Relaxed structures: MnN

In MnN, one Mn atom in 16 was replaced by Ti, Co or Pt. All runs used one cell of 32 atoms, in which the atoms and the lattice relaxed.

Ti substituting for Mn in MnN (F-43m), 1 in 16, spin-polarized, relaxed in PBEsol (VASP) (doubtful: the cells may differ in a second way, such as a distortion that only some of them made, so their differences needn't come from the stated change):
{"group": "I-43m", "cell": {"a": 8.411}, "sites": [["Mn", "6b", 0, 0, 0.5], ["Mn", "24g", 0.0229, 0.266, 0.734], ["N", "8c", 0.1308, 0.1308, 0.8692], ["N", "24g", 0.112, 0.112, 0.3462], ["Ti", "2a", 0, 0, 0]]}

Co substituting for Mn in MnN (F-43m), 1 in 16, relaxed in PBEsol (VASP):
{"group": "I-43m", "cell": {"a": 8.413}, "sites": [["Co", "2a", 0, 0, 0], ["Mn", "6b", 0, 0, 0.5], ["Mn", "24g", 0.0001, 0.2493, 0.7507], ["N", "8c", 0.1278, 0.1278, 0.8722], ["N", "24g", 0.1244, 0.3743, 0.6257]]}
